Mg4Cu2In (R-3m)

This crystal was built from Mg4Au2In (R-3m) by replacing Au by Cu.

Structure relaxed by r2SCAN in our DFT code. Relaxed separately: PBEsol (our DFT code), the machine-learned potential PET-MAD-S 1.6 and BEEF-vdW (VASP).

Computing times, on virtual CPUs of a shared AMD EPYC server
Method | k-points | One run
r2SCAN (our DFT code) | 10×10×10 | 90 s on 1 CPU
r2SCAN (GPAW) | 10×10×10 | not given
PBEsol (our DFT code) | 10×10×10 | 48 s on 1 CPU
BEEF-vdW (VASP) | 10×10×10 | not given
r2SCAN+SOC (our DFT code) | 10×10×10 | 1.9 min on 2 CPUs
HSE06 (our DFT code) | 8×8×8 | 56 s on 8 CPUs
HSEsol (our DFT code) | 8×8×8 | 57 s on 8 CPUs
PET-MAD-S 1.6 | n/a | under 1 s on 1 CPU
One run is the wall time to compute the 7-atom cell from scratch, at fixed geometry with those k-points, plus any analysis of its bands, orbitals and charges, which differs between methods.

BEEF-vdW is a GGA with nonlocal correlation for dispersion forces, fitted with surface chemistry in mind. The density of states is a broadened average over interpolated bands, and can be 20% or more from the value at the Fermi level itself. A review of the runs doubts the density of states from HSE06 (our DFT code) and HSEsol (our DFT code), as the k-mesh, or the interpolation on it, may be too coarse.

Property | r2SCAN | PBEsol | PET-MAD-S 1.6 | BEEF-vdW
Formation energy (eV/atom) | −0.023 | −0.019 | −0.039 | −0.025
Volume per atom (Å³) | 18.64 | 18.43 | 18.37 | 19.54
Bulk modulus (GPa) | n/a | 52 | 51 | n/a
Density of states at E_F (states/eV per atom) | 0.33 | 0.35 | n/a | 0.36
Shear modulus (GPa) | n/a | 13 | 11 | n/a
Debye temperature from elasticity (K) | n/a | 222 | 202 | n/a
Highest phonon at Γ (cm⁻¹) | n/a | 273 | 282 | n/a

It has no band gap in r2SCAN. It has none in HSE06 or HSEsol either.

At 0 K, PBEsol finds an imaginary vibration in a supercell of 448 atoms, which may only come from too few k-points.

The crystal is trigonal (R-3m). Its primitive cell in fractional coordinates:
a, b, c = 4.584, 4.584, 7.645 Å; α, β, γ = 107.45°, 90°, 60°
Mg 0.1353 0.7293 0.594
Mg 0.8647 0.2707 0.406
Mg 0.3959 0.2082 0.8123
Mg 0.6041 0.7918 0.1877
In 0 0 0
Cu 0.2589 0.4821 0.2232
Cu 0.7411 0.5179 0.7768